Relaxed structures: Cd4Hg2STe5

A uniaxial stress strained Cd4Hg2STe5 along [0001]. Positive strain is tensile. Indices refer to the conventional cell of the ordered crystal (P3m1). The atoms and the rest of the lattice relaxed, so that the only stress is the imposed one.

Cd4Hg2STe5 (P3m1), -2% uniaxial strain along [0001], relaxed in PBE (VASP):
{"group": "P3m1", "cell": {"a": 4.645, "c": 22.137}, "sites": [["Cd", "1a", 0, 0, 0.5068], ["Cd", "1b", "1/3", "2/3", 0.1641], ["Cd", "1b", "1/3", "2/3", 0.6777], ["Cd", "1c", "2/3", "1/3", 0.3356], ["Hg", "1a", 0, 0, 0.9924], ["Hg", "1c", "2/3", "1/3", 0.8197], ["S", "1b", "1/3", "2/3", 0.793], ["Te", "1a", 0, 0, 0.1212], ["Te", "1a", 0, 0, 0.6347], ["Te", "1b", "1/3", "2/3", 0.2924], ["Te", "1c", "2/3", "1/3", 0.4636], ["Te", "1c", "2/3", "1/3", 0.9489]]}

Cd4Hg2STe5 (P3m1), -1% uniaxial strain along [0001], relaxed in PBE (VASP):
{"group": "P3m1", "cell": {"a": 4.63, "c": 22.363}, "sites": [["Cd", "1a", 0, 0, 0.5072], ["Cd", "1b", "1/3", "2/3", 0.1646], ["Cd", "1b", "1/3", "2/3", 0.6781], ["Cd", "1c", "2/3", "1/3", 0.336], ["Hg", "1a", 0, 0, 0.9929], ["Hg", "1c", "2/3", "1/3", 0.8201], ["S", "1b", "1/3", "2/3", 0.7925], ["Te", "1a", 0, 0, 0.1208], ["Te", "1a", 0, 0, 0.6342], ["Te", "1b", "1/3", "2/3", 0.2919], ["Te", "1c", "2/3", "1/3", 0.4631], ["Te", "1c", "2/3", "1/3", 0.9485]]}

Cd4Hg2STe5 (P3m1), +1% uniaxial strain along [0001], relaxed in PBE (VASP):
{"group": "P3m1", "cell": {"a": 4.604, "c": 22.814}, "sites": [["Cd", "1a", 0, 0, 0.5079], ["Cd", "1b", "1/3", "2/3", 0.1655], ["Cd", "1b", "1/3", "2/3", 0.6787], ["Cd", "1c", "2/3", "1/3", 0.3368], ["Hg", "1a", 0, 0, 0.994], ["Hg", "1c", "2/3", "1/3", 0.8211], ["S", "1b", "1/3", "2/3", 0.7914], ["Te", "1a", 0, 0, 0.12], ["Te", "1a", 0, 0, 0.6332], ["Te", "1b", "1/3", "2/3", 0.2912], ["Te", "1c", "2/3", "1/3", 0.4623], ["Te", "1c", "2/3", "1/3", 0.9479]]}

Cd4Hg2STe5 (P3m1), +2% uniaxial strain along [0001], relaxed in PBE (VASP):
{"group": "P3m1", "cell": {"a": 4.592, "c": 23.04}, "sites": [["Cd", "1a", 0, 0, 0.5082], ["Cd", "1b", "1/3", "2/3", 0.1659], ["Cd", "1b", "1/3", "2/3", 0.6789], ["Cd", "1c", "2/3", "1/3", 0.3371], ["Hg", "1a", 0, 0, 0.9945], ["Hg", "1c", "2/3", "1/3", 0.8215], ["S", "1b", "1/3", "2/3", 0.7909], ["Te", "1a", 0, 0, 0.1197], ["Te", "1a", 0, 0, 0.6328], ["Te", "1b", "1/3", "2/3", 0.2908], ["Te", "1c", "2/3", "1/3", 0.4619], ["Te", "1c", "2/3", "1/3", 0.9477]]}

Cd4Hg2STe5 (P3m1), +2% uniaxial strain along [0001], other dimensions held, relaxed in PBE (VASP):
{"group": "P3m1", "cell": {"a": 4.617, "c": 23.04}, "sites": [["Cd", "1a", 0, 0, 0.508], ["Cd", "1b", "1/3", "2/3", 0.1657], ["Cd", "1b", "1/3", "2/3", 0.6787], ["Cd", "1c", "2/3", "1/3", 0.337], ["Hg", "1a", 0, 0, 0.9943], ["Hg", "1c", "2/3", "1/3", 0.8215], ["S", "1b", "1/3", "2/3", 0.7909], ["Te", "1a", 0, 0, 0.12], ["Te", "1a", 0, 0, 0.6329], ["Te", "1b", "1/3", "2/3", 0.291], ["Te", "1c", "2/3", "1/3", 0.4621], ["Te", "1c", "2/3", "1/3", 0.948]]}
